Relaxed structures: NbW2Si6

Films of NbW2Si6 with (100) faces were cut to different thicknesses. Each has the bulk's composition, and bare surfaces. Indices refer to the conventional cell of the ordered crystal (C2/m). On the tetragonal axes of the simpler crystal in which Nb and W aren't told apart, (100) is of the type {001}. The in-plane lattice was held at the bulk's, and all atoms relaxed.

The (100) surface of NbW2Si6 (C2/m), 4.0 Å film, relaxed in PBE (VASP):
9
Lattice="9.7484 0 0 0 3.2449 0 0 0 15.6545" pbc="T T F"
Si 3.253 0 6.42
Si 7.026 0 6.578
Si 9.315 0 6.815
W 5.094 1.622 7.15
Nb 1.618 1.622 7.827
W 7.891 1.622 8.504
Si 3.67 0 8.84
Si 5.959 0 9.076
Si 9.731 0 9.235

The (100) surface of NbW2Si6 (C2/m), 8.0 Å film, relaxed in PBE (VASP):
18
Lattice="9.7484 0 0 0 3.2449 0 0 0 19.6453" pbc="T T F"
Si 6.466 0 6.594
Si 9.581 0 6.62
Si 3.416 0 6.657
Nb 1.625 1.622 7.738
W 4.894 1.622 7.944
W 8.064 1.622 7.879
Si 9.714 0 9.137
Si 3.258 0 9.207
Si 6.493 0 9.203
Si 1.597 1.622 10.438
Si 8.11 1.622 10.442
Si 4.888 1.622 10.508
W 9.708 0 11.702
W 6.538 0 11.767
Nb 3.229 0 11.908
Si 1.439 1.622 12.988
Si 5.021 1.622 13.025
Si 8.136 1.622 13.051

The (100) surface of NbW2Si6 (C2/m), 12.0 Å film, relaxed in PBE (VASP):
27
Lattice="9.7484 0 0 0 3.2449 0 0 0 23.636" pbc="T T F"
Si 3.401 0 6.643
Si 6.499 0 6.61
Si 9.554 0 6.622
Nb 1.603 1.622 7.707
W 4.909 1.622 7.905
W 8.077 1.622 7.918
Si 3.26 0 9.153
Si 6.488 0 9.208
Si 9.716 0 9.152
Si 1.588 1.622 10.454
Si 4.884 1.622 10.508
Si 8.111 1.622 10.506
Nb 3.236 0 11.818
W 6.495 0 11.841
W 9.725 0 11.795
Si 1.589 1.622 13.128
Si 8.11 1.622 13.13
Si 4.884 1.622 13.182
Si 9.733 0 14.428
Si 3.212 0 14.483
Si 6.505 0 14.484
W 1.563 1.622 15.731
W 8.143 1.622 15.718
Nb 4.87 1.622 15.929
Si 3.071 0 16.993
Si 6.667 0 17.014
Si 9.722 0 17.026

The (100) surface of NbW2Si6 (C2/m), 16.0 Å film, relaxed in PBE (VASP):
36
Lattice="9.7484 0 0 0 3.2449 0 0 0 27.6268" pbc="T T F"
Si 3.399 0 6.645
Si 6.497 0 6.609
Si 9.552 0 6.624
Nb 1.597 1.622 7.71
W 4.912 1.622 7.902
W 8.078 1.622 7.925
Si 3.257 0 9.155
Si 6.489 0 9.212
Si 9.715 0 9.162
Si 1.582 1.622 10.457
Si 4.884 1.622 10.508
Si 8.115 1.622 10.51
Nb 3.221 0 11.802
W 6.513 0 11.832
W 9.719 0 11.811
Si 1.586 1.622 13.131
Si 4.891 1.622 13.137
Si 8.11 1.622 13.144
Si 3.2 0 14.489
Si 6.504 0 14.496
Si 9.729 0 14.483
W 1.577 1.622 15.795
Nb 4.87 1.622 15.825
W 8.12 1.622 15.815
Si 3.207 0 17.119
Si 9.724 0 17.117
Si 6.509 0 17.17
Si 1.601 1.622 18.415
Si 4.833 1.622 18.472
Si 8.124 1.622 18.465
W 0.012 0 19.702
W 3.178 0 19.725
Nb 6.493 0 19.917
Si 1.594 1.622 21.018
Si 4.691 1.622 20.981
Si 8.287 1.622 21.002
